Crystal record: Y6PSe3S2 (C2/m)

The starting structure is a calculated one from the Alexandria database (agm004599551).

We optimised the atoms and lattice with plane-wave r2SCAN in our DFT code, keeping the symmetry. We then ran the hybrid HSE06 (our DFT code) on the result. For comparison we relaxed it with PBEsol (our DFT code) and the machine-learned potential PET-OMat-S.

Computing times, on virtual CPUs of a shared AMD EPYC server
Method | k-points | One run
r2SCAN (our DFT code) | 6×6×5 | 91 s on 1 CPU
r2SCAN (VASP) | 6×6×5 | not given
PBEsol (our DFT code) | 6×6×5 | 66 s on 1 CPU
r2SCAN+rVV10 (our DFT code) | 6×6×5 | 62 s on 1 CPU
HSE06 (our DFT code) | 6×6×5 | 54 s on 8 CPUs
HISS (our DFT code) | 6×6×5 | 58 s on 8 CPUs
PET-OMat-S | n/a | under 1 s on 1 CPU
One run is the wall time to compute the 12-atom cell from scratch, at fixed geometry with those k-points, plus any analysis of its bands, orbitals and charges, which differs between methods.

The formation energy's elemental references include orthorhombic P and the S8 molecule. HSE06 tends to make a metal's bands too wide and its moments too large, so a GGA is often nearer to measurement. The density of states is a broadened average over interpolated bands, and can be 20% or more from the value at the Fermi level itself.

Property | r2SCAN | HSE06 | PBEsol | PET-OMat-S
Formation energy (eV/atom) | −2.154 | n/a | −1.981 | −1.888
Volume per atom (Å³) | 22.87 | n/a | 22.01 | 22.92
Bulk modulus (GPa) | n/a | n/a | 90 | 78
Density of states within 0.4 eV of E_F (states/eV per atom) | 0.36 | 0.31 | 0.37 | n/a
Shear modulus (GPa) | n/a | n/a | 49 | 39
Debye temperature from elasticity (K) | n/a | n/a | 353 | 321
Highest phonon at Γ (cm⁻¹) | n/a | n/a | 339 | 330

It has no band gap in r2SCAN, and the states at the Fermi level are mainly Y d. It has none in HSE06 or HISS either.

At 0 K, PBEsol finds no imaginary vibration at the zone centre.

The crystal is monoclinic (C2/m). Its primitive cell in POSCAR format:
Y6PSe3S2
1.0
3.454 -5.9838 -0.0006
3.454 5.9838 -0.0006
-2.2999 0 6.6399
P S Se Y
1 2 3 6
Direct
0 0 0
0.6665 0.3335 0
0.3335 0.6665 0
0.5 0.5 0.5
0.832 0.168 0.5
0.168 0.832 0.5
0.2521 0.2521 0.7739
0.7479 0.7479 0.2261
0.0752 0.4028 0.2259
0.9248 0.5972 0.7741
0.5972 0.9248 0.7741
0.4028 0.0752 0.2259